Relaxed structures from a DFT study of interstitial C in WO3 (P21/c)

They can include metastable forms and reference structures, such as a clean host or a free molecule. Learned potentials proposed many of the starting structures, and made any amorphous part.

A periodic cell (1 C, 48 O and 16 W atoms, charge +1, net moment 1 μB), relaxed in HSE06:
65
Lattice="0 -10.3897 0 10.5708 0 0.0118 5.0934 -5.1948 7.7434" pbc="T T T"
O 3.979 -6.736 0.027
O 4.065 -1.602 0.015
O 9.262 -1.511 0.041
O 9.383 -6.813 0.091
O 2.421 -10.627 1.577
W 1.261 -9.252 1.634
W 6.521 -9.226 1.644
O 7.606 -5.317 1.579
W 1.246 -4.021 1.635
O 4.998 -10.189 1.746
O 2.447 -5.381 1.738
O 5.002 -4.962 1.747
O 10.312 -5.036 1.724
W 6.371 -3.821 1.654
O 7.696 -10.598 1.764
O 10.289 -10.144 1.8
O 2.835 -8.057 2.032
O 8.094 -8.001 2.051
O 5.502 -7.58 2.055
W 8.906 -6.412 2.11
O 2.783 -2.789 2.087
O 8.05 -2.817 2.082
O 10.736 -2.403 2.053
W 9.2 -11.823 2.178
W 3.846 -11.747 2.201
W 3.941 -6.639 2.156
O 5.46 -2.311 2.215
C 11.048 -7.327 2.642
O 11.567 -6.759 3.492
O 11.865 -9.457 3.827
O 6.487 -9.33 3.792
O 8.925 -6.182 3.832
O 6.527 -4.189 3.8
O 11.781 -4.077 3.79
O 9.172 -11.517 3.892
O 3.747 -11.398 3.894
O 3.893 -6.344 3.872
O 4.938 -13.179 5.522
W 6.467 -9.043 5.511
W 11.72 -9.046 5.528
O 10.233 -8 5.499
W 6.432 -3.829 5.503
W 11.748 -3.842 5.516
O 10.231 -13.2 5.629
O 7.631 -12.887 5.607
O 4.958 -8.004 5.63
O 7.637 -7.681 5.605
O 12.927 -12.88 5.663
O 12.943 -7.739 5.652
O 5.294 -10.593 5.948
O 7.898 -10.309 5.933
O 10.562 -5.394 5.893
O 13.164 -5.137 5.91
O 10.59 -10.585 5.994
O 5.29 -5.372 5.971
W 9.133 -11.653 6.053
W 14.406 -11.633 6.114
O 13.174 -10.319 6.13
W 14.418 -6.457 6.06
W 9.099 -6.43 6.062
O 7.87 -5.097 6.073
O 11.678 -14.145 7.67
O 6.28 -13.951 7.718
O 6.415 -8.91 7.669
O 11.534 -8.744 7.69

A periodic cell (1 C, 48 O and 16 W atoms, charge +3, net moment 1 μB), relaxed in HSE06:
65
Lattice="0 -10.3897 0 10.5708 0 0.0118 5.0934 -5.1948 7.7434" pbc="T T T"
O 1.221 -8.88 0.038
O 1.595 -3.58 0.015
O 4.015 -1.59 0.031
O 4.099 -6.692 0.06
O 9.323 -1.482 0.08
O 9.107 -6.878 0.214
O 7.368 -5.386 1.544
O 10.573 -5.142 1.582
O 2.331 -10.779 1.666
O 4.874 -10.059 1.678
W 1.298 -9.325 1.71
W 6.567 -9.303 1.667
W 1.659 -3.822 1.724
W 6.302 -3.771 1.666
O 7.61 -10.731 1.769
O 2.496 -5.413 1.779
O 4.934 -4.881 1.85
O 10.305 -10.18 1.871
C 10.609 -6.309 1.898
O 2.947 -8.147 2.019
O 8.087 -2.918 2.012
O 5.61 -7.554 2.098
W 8.498 -6.608 2.122
O 10.784 -2.52 2.078
O 11.243 -7.273 2.211
W 4.005 -6.707 2.186
O 5.522 -2.164 2.243
W 9.241 -1.547 2.164
W 3.985 -11.555 2.289
O 3.031 -2.807 2.27
O 8.071 -8.298 2.393
O 8.924 -6.096 3.72
O 11.888 -9.298 3.797
O 11.792 -4.172 3.778
O 6.492 -4.059 3.821
O 9.156 -11.63 3.868
O 6.331 -9.491 3.863
O 3.903 -6.439 3.9
O 3.861 -11.243 3.976
O 10.228 -7.901 5.434
W 6.554 -9.123 5.548
W 11.674 -8.957 5.516
O 7.659 -7.715 5.492
W 11.853 -3.92 5.511
W 6.414 -3.776 5.538
O 4.949 -13.091 5.648
O 12.957 -12.886 5.592
O 10.304 -13.189 5.685
O 7.667 -12.9 5.71
O 12.931 -7.707 5.715
O 4.996 -8.019 5.757
O 10.551 -10.512 5.902
O 7.87 -10.368 5.936
O 5.26 -5.331 5.941
O 13.16 -5.162 5.912
O 10.517 -5.341 5.954
O 7.811 -5.119 6.041
W 9.224 -11.728 6.071
O 13.106 -10.307 6.145
W 14.508 -6.529 6.083
W 9.069 -6.398 6.087
W 14.345 -11.587 6.204
O 5.219 -10.545 6.234
O 11.802 -14.12 7.733
O 11.42 -8.717 7.698

A periodic cell (1 C, 48 O and 16 W atoms, charge +4), relaxed in DD-RSH-CAM:
65
Lattice="0 -10.3897 0 10.5708 0 0.0118 5.0934 -5.1948 7.7434" pbc="T T T"
O 4.018 -6.591 0.037
O 4.113 -1.509 0.097
O 9.319 -1.382 0.054
C 10.597 -7.694 0.455
O 2.486 -10.533 1.603
O 7.756 -5.311 1.63
W 6.452 -9.052 1.694
O 10.622 -7.601 1.75
W 1.144 -3.89 1.692
W 6.491 -3.913 1.735
O 5.097 -10.223 1.825
O 10.368 -5.104 1.834
O 7.796 -10.459 1.899
O 10.435 -10.218 1.887
O 2.526 -5.266 1.887
O 5.131 -5.007 1.879
O 2.669 -7.922 1.984
O 5.409 -7.585 1.986
O 8.031 -2.751 2.013
O 2.784 -2.707 2.034
O 10.71 -2.434 1.998
W 3.969 -1.424 2.032
W 11.93 -9.314 2.107
O 8.057 -7.863 2.067
W 9.081 -11.691 2.182
W 3.802 -6.511 2.179
W 9.011 -6.394 2.28
O 5.451 -2.406 2.253
O 3.697 -11.342 3.821
O 6.546 -9.158 3.847
O 6.726 -4.16 3.785
O 11.813 -4.013 3.846
O 9.196 -11.591 3.895
O 11.924 -9.291 3.876
O 3.883 -6.431 3.896
O 9.019 -6.192 3.974
O 5.024 -13.101 5.277
W 6.429 -3.745 5.442
W 3.825 -11.497 5.64
W 6.664 -9.074 5.563
O 10.309 -7.869 5.595
W 11.926 -3.917 5.567
O 7.666 -12.872 5.722
O 13.032 -12.893 5.727
O 7.721 -7.62 5.743
O 10.333 -13.14 5.766
O 5.277 -10.517 5.824
W 11.671 -8.913 5.784
O 5.056 -7.931 5.774
O 12.978 -7.729 5.772
O 10.587 -10.491 5.919
O 7.921 -10.296 5.858
O 5.299 -5.253 5.92
O 10.507 -5.293 5.916
O 13.163 -5.172 5.866
W 9.263 -11.749 6.065
O 13.204 -10.32 6.126
W 4.015 -6.513 6.071
W 9.045 -6.268 6.121
O 7.839 -5.009 6.223
O 14.827 -12.185 7.639
O 11.727 -14.173 7.728
O 5.951 -13.709 7.74
O 6.419 -9.007 7.726
O 11.558 -8.829 7.734

A periodic cell (1 C, 48 O and 16 W atoms, charge +3, net moment 1 μB), relaxed in DD-RSH-CAM:
65
Lattice="0 -10.3897 0 10.5708 0 0.0118 5.0934 -5.1948 7.7434" pbc="T T T"
O 4.075 -6.622 0.048
O 1.621 -3.654 0.017
O 4.008 -1.53 0.012
O 1.236 -8.937 0.054
O 9.303 -1.414 0.069
O 9.102 -6.811 0.215
O 7.382 -5.355 1.604
O 10.591 -5.151 1.617
O 2.355 -10.767 1.712
O 4.889 -10.083 1.723
W 1.304 -9.339 1.721
W 6.563 -9.317 1.675
W 1.662 -3.823 1.72
W 6.287 -3.784 1.661
O 7.632 -10.703 1.837
O 2.498 -5.398 1.844
O 10.334 -10.197 1.896
C 10.628 -6.316 1.904
O 4.942 -4.89 1.872
O 2.924 -8.12 1.994
O 5.575 -7.571 2.038
O 8.065 -2.889 1.973
O 10.765 -2.545 2.009
W 8.509 -6.585 2.121
W 9.242 -1.566 2.15
O 11.218 -7.294 2.184
W 3.997 -6.714 2.183
O 3.018 -2.793 2.221
O 5.501 -2.183 2.197
W 3.991 -11.564 2.298
O 8.034 -8.255 2.354
O 8.942 -6.132 3.716
O 9.184 -11.703 3.848
O 11.883 -9.247 3.801
O 11.786 -4.093 3.786
O 6.477 -3.993 3.831
O 6.313 -9.419 3.87
O 3.923 -6.501 3.893
O 3.872 -11.306 3.979
W 11.678 -8.952 5.518
O 7.72 -7.772 5.519
O 10.294 -7.837 5.467
W 11.873 -3.938 5.511
W 6.418 -3.767 5.541
O 13.016 -12.958 5.648
W 6.577 -9.138 5.551
O 5.01 -13.037 5.707
O 7.722 -12.96 5.745
O 10.368 -13.125 5.751
O 5.064 -7.953 5.82
O 12.986 -7.777 5.759
O 13.09 -5.234 5.849
O 10.482 -10.453 5.86
O 7.812 -10.428 5.869
O 5.184 -5.27 5.903
O 10.447 -5.272 5.914
O 7.743 -5.177 5.99
W 9.239 -11.737 6.069
O 13.054 -10.372 6.088
W 14.52 -6.537 6.08
W 9.06 -6.383 6.076
W 14.341 -11.579 6.201
O 5.158 -10.485 6.208
O 11.805 -14.199 7.744
O 11.411 -8.774 7.7

A periodic cell (1 C, 48 O and 16 W atoms, charge +2), relaxed in DD-RSH-CAM:
65
Lattice="0 -10.3897 0 10.5708 0 0.0118 5.0934 -5.1948 7.7434" pbc="T T T"
O 1.271 -8.904 0.017
O 4.079 -6.657 0.03
O 1.554 -3.742 0.01
O 3.974 -1.513 0.044
O 9.298 -1.415 0.065
O 9.025 -6.791 0.167
O 7.541 -5.226 1.59
W 6.334 -3.784 1.642
O 4.929 -10.126 1.738
W 6.561 -9.328 1.658
W 1.286 -9.231 1.702
O 10.61 -5.193 1.745
W 1.602 -3.933 1.708
O 2.374 -10.659 1.759
O 7.659 -10.686 1.826
O 2.592 -5.39 1.83
O 5.012 -4.93 1.822
O 10.348 -10.144 1.851
O 3.024 -8.131 2.006
O 5.67 -7.547 2.02
C 10.509 -6.422 1.995
O 8.058 -2.81 2.02
O 10.759 -2.528 1.997
O 11.371 -7.272 2.094
W 4.066 -6.722 2.179
W 8.506 -6.588 2.209
O 2.916 -2.773 2.198
O 5.463 -2.226 2.186
W 9.272 -1.531 2.155
W 3.932 -11.607 2.284
O 8.087 -8.283 2.294
O 11.839 -9.218 3.806
O 11.785 -4.115 3.794
O 6.459 -4.016 3.826
O 9.239 -11.642 3.856
O 6.328 -9.395 3.862
O 3.986 -6.487 3.887
O 8.78 -6.198 3.855
O 3.85 -11.341 3.967
W 11.673 -8.936 5.52
O 10.279 -7.824 5.497
W 11.863 -3.954 5.518
W 6.411 -3.758 5.533
O 13.015 -12.977 5.633
W 6.551 -9.175 5.559
O 7.703 -7.812 5.61
O 10.379 -13.117 5.728
O 5.019 -13.022 5.702
O 7.744 -12.978 5.696
O 12.995 -7.766 5.729
O 5.064 -7.947 5.818
O 13.075 -5.252 5.845
O 7.787 -10.466 5.857
O 10.46 -10.43 5.888
O 10.406 -5.27 5.908
O 5.161 -5.248 5.916
O 13.018 -10.363 6.049
O 7.702 -5.188 6.021
W 9.243 -11.738 6.053
W 14.52 -6.541 6.079
W 9.023 -6.387 6.095
W 14.302 -11.581 6.202
O 5.132 -10.478 6.188
O 11.782 -14.229 7.715
O 11.449 -8.736 7.683

A periodic cell (1 C, 48 O and 16 W atoms, charge +1, net moment 1 μB), relaxed in DD-RSH-CAM:
65
Lattice="0 -10.3897 0 10.5708 0 0.0118 5.0934 -5.1948 7.7434" pbc="T T T"
O 3.967 -6.661 0.016
O 4.081 -1.541 0.007
O 9.246 -1.433 0.028
O 9.391 -6.75 0.083
O 2.469 -10.58 1.602
W 1.272 -9.254 1.638
W 6.524 -9.221 1.647
O 7.652 -5.267 1.63
W 1.251 -4.02 1.643
W 6.376 -3.823 1.654
O 7.74 -10.545 1.832
O 5.041 -10.226 1.795
O 10.332 -10.179 1.845
O 2.478 -5.345 1.798
O 10.344 -5.064 1.771
O 5.047 -4.995 1.785
O 2.811 -8.02 1.985
O 8.068 -7.958 1.99
O 5.473 -7.607 1.993
O 8.008 -2.766 2.028
O 2.746 -2.749 2.035
O 10.692 -2.435 1.997
W 3.938 -6.633 2.147
W 8.913 -6.404 2.116
W 9.196 -11.816 2.173
W 3.847 -11.747 2.195
O 5.42 -2.347 2.185
C 11.049 -7.336 2.638
O 11.558 -6.773 3.482
O 11.876 -9.414 3.835
O 6.478 -9.247 3.802
O 8.921 -6.245 3.831
O 6.532 -4.134 3.809
O 11.771 -4.01 3.799
O 9.18 -11.595 3.884
O 3.733 -11.455 3.88
O 3.91 -6.414 3.858
W 6.464 -9.039 5.516
W 11.728 -9.048 5.53
O 10.289 -7.957 5.532
W 6.437 -3.831 5.506
W 11.747 -3.842 5.518
O 4.995 -13.129 5.556
O 10.29 -13.152 5.687
O 7.684 -12.955 5.662
O 12.985 -12.952 5.713
O 5.014 -7.95 5.683
O 12.992 -7.799 5.694
O 7.691 -7.749 5.663
O 10.5 -5.345 5.844
O 13.106 -5.203 5.844
O 5.226 -10.539 5.903
O 10.527 -10.536 5.944
O 7.836 -10.374 5.873
O 5.227 -5.321 5.927
W 9.121 -11.644 6.049
O 7.812 -5.163 6.038
W 14.4 -11.635 6.112
O 13.114 -10.387 6.087
W 9.097 -6.432 6.058
W 14.405 -6.448 6.056
O 11.682 -14.226 7.679
O 6.258 -13.998 7.73
O 6.415 -8.99 7.682
O 11.523 -8.802 7.697

A periodic cell (1 C, 48 O and 16 W atoms), relaxed in DD-RSH-CAM:
65
Lattice="0 -10.3897 0 10.5708 0 0.0118 5.0934 -5.1948 7.7434" pbc="T T T"
O 3.96 -6.661 0.01
O 9.234 -1.42 0.024
O 9.381 -6.765 0.069
O 2.533 -10.529 1.617
W 1.29 -9.222 1.623
W 6.491 -9.177 1.64
O 7.762 -5.186 1.641
W 1.225 -3.978 1.644
W 6.428 -3.848 1.643
O 7.755 -10.516 1.846
O 5.082 -10.292 1.797
O 2.494 -5.328 1.821
O 5.099 -5.063 1.786
O 10.368 -5.09 1.774
O 10.36 -10.192 1.853
O 2.783 -7.989 1.976
O 8.039 -7.955 1.979
O 5.419 -7.678 1.977
O 2.688 -2.728 2.033
O 7.953 -2.7 2.037
O 10.62 -2.471 1.981
W 8.955 -6.438 2.136
W 3.851 -11.751 2.201
W 9.166 -11.753 2.183
W 3.893 -6.57 2.16
O 5.369 -2.423 2.174
C 11.06 -7.3 2.61
O 11.593 -6.756 3.462
O 11.878 -9.408 3.837
O 6.47 -9.251 3.813
O 6.538 -4.147 3.821
O 11.757 -4.001 3.807
O 9.186 -11.578 3.901
O 3.74 -11.473 3.893
O 3.928 -6.411 3.876
O 8.931 -6.285 3.852
W 6.462 -9.051 5.524
W 11.731 -9.042 5.523
O 10.277 -7.966 5.529
W 11.744 -3.853 5.522
W 6.441 -3.833 5.512
O 4.984 -13.145 5.552
O 10.275 -13.163 5.694
O 7.674 -12.941 5.655
O 12.969 -12.948 5.716
O 5.001 -7.964 5.699
O 12.985 -7.787 5.701
O 7.674 -7.744 5.67
O 13.115 -5.192 5.835
O 5.234 -10.556 5.906
O 10.536 -10.544 5.945
O 7.844 -10.364 5.874
O 10.505 -5.357 5.852
O 5.24 -5.333 5.936
W 9.129 -11.648 6.046
O 7.825 -5.157 6.034
W 14.396 -11.644 6.102
O 13.122 -10.38 6.075
W 14.411 -6.453 6.054
W 9.097 -6.442 6.052
O 11.674 -14.231 7.665
O 6.263 -14 7.701
O 6.41 -9.002 7.674
O 11.526 -8.82 7.681
O 9.161 -6.755 7.742

A periodic cell (1 C, 48 O and 16 W atoms, charge +3, net moment 1 μB), relaxed in DD-RSH-CAM:
65
Lattice="0 -10.3897 0 10.5708 0 0.0118 5.0934 -5.1948 7.7434" pbc="T T T"
O 4.015 -6.599 0.047
O 6.514 -3.616 0.009
O 4.078 -1.495 0.046
O 9.307 -1.388 0.058
C 10.615 -7.7 0.447
O 7.755 -5.351 1.605
O 2.441 -10.532 1.657
W 6.447 -9.048 1.689
O 10.667 -7.607 1.738
W 1.142 -3.879 1.686
O 5.077 -10.206 1.804
O 10.379 -5.101 1.816
O 7.758 -10.507 1.897
O 10.392 -10.201 1.9
O 2.515 -5.287 1.882
O 5.126 -5.014 1.892
W 6.468 -3.895 1.868
O 2.678 -7.94 2.008
O 5.422 -7.586 1.983
O 8.075 -2.786 2.031
O 2.782 -2.719 2.018
O 10.719 -2.424 1.994
W 3.938 -1.401 1.969
O 8.082 -7.916 2.052
W 9.073 -11.691 2.188
W 11.894 -9.307 2.189
W 3.786 -6.519 2.174
W 9.002 -6.405 2.226
O 5.451 -2.392 2.164
O 3.736 -11.366 3.828
O 6.525 -9.19 3.836
O 6.702 -4.129 3.811
O 11.819 -4.003 3.838
O 9.188 -11.594 3.905
O 11.893 -9.287 3.918
O 3.896 -6.42 3.892
O 9.024 -6.201 3.926
O 5.016 -13.106 5.309
W 6.44 -3.748 5.507
W 3.835 -11.502 5.605
W 6.654 -9.086 5.554
O 10.29 -7.88 5.638
W 11.925 -3.906 5.563
O 7.66 -12.869 5.747
O 13.019 -12.882 5.736
O 7.703 -7.637 5.694
O 10.324 -13.147 5.761
O 5.051 -7.934 5.77
O 12.985 -7.701 5.761
O 5.281 -10.518 5.857
O 10.583 -10.502 5.939
O 7.921 -10.302 5.859
O 5.289 -5.258 5.944
O 10.521 -5.294 5.889
O 13.172 -5.153 5.862
W 11.701 -8.901 5.951
W 9.278 -11.732 6.071
O 13.192 -10.31 6.083
W 4.006 -6.518 6.072
W 9.083 -6.309 6.056
O 7.84 -5.038 6.136
O 11.727 -14.177 7.721
O 5.958 -13.707 7.706
O 14.822 -12.191 7.663
O 6.429 -8.994 7.719

A periodic cell (48 O and 16 W atoms), relaxed in DD-RSH-CAM:
64
Lattice="0 -10.3897 0 10.5708 0 0.0118 5.0934 -5.1948 7.7434" pbc="T T T"
O 9.203 -6.669 0.046
O 3.907 -1.471 0.05
O 9.258 -1.516 0.048
O 3.966 -6.707 0.05
W 6.533 -9.195 1.673
W 1.177 -9.11 1.677
W 1.248 -4.002 1.669
W 6.463 -3.922 1.682
O 7.813 -10.464 1.82
O 2.496 -10.433 1.814
O 5.118 -10.266 1.757
O 10.39 -10.264 1.787
O 2.509 -5.28 1.825
O 7.769 -5.239 1.819
O 5.095 -5.069 1.77
O 10.388 -5.063 1.759
O 2.688 -7.886 2.103
O 7.976 -7.879 2.123
O 5.389 -7.658 2.076
O 10.644 -7.62 2.08
O 2.669 -2.687 2.125
O 7.959 -2.683 2.109
O 10.66 -2.463 2.08
O 5.338 -2.437 2.076
W 9.198 -11.794 2.218
W 3.828 -11.727 2.204
W 3.922 -6.605 2.207
W 9.121 -6.526 2.21
O 6.482 -9.311 3.839
O 6.433 -4.069 3.845
O 3.853 -11.454 3.908
O 9.193 -11.533 3.925
O 11.713 -9.26 3.855
O 3.916 -6.335 3.912
O 9.148 -6.26 3.914
O 11.749 -4.12 3.851
W 6.399 -3.778 5.546
O 12.954 -12.908 5.637
W 6.583 -9.118 5.551
W 11.689 -8.973 5.557
O 7.673 -7.708 5.636
W 11.866 -3.929 5.562
O 10.292 -13.151 5.727
O 4.96 -13.095 5.653
O 7.659 -12.9 5.662
O 5.012 -7.956 5.712
O 10.248 -7.9 5.677
O 12.95 -7.706 5.66
O 7.833 -10.363 5.912
O 13.13 -5.168 5.916
O 5.198 -10.488 5.986
O 10.491 -10.495 5.993
O 13.071 -10.316 5.965
O 5.218 -5.303 5.983
O 10.496 -5.302 6
O 7.8 -5.114 5.959
W 9.219 -11.748 6.081
W 14.354 -11.568 6.089
W 14.505 -6.55 6.082
W 9.071 -6.371 6.092
O 6.354 -14.07 7.714
O 11.724 -14.116 7.714
O 6.442 -8.929 7.709
O 11.649 -8.873 7.721
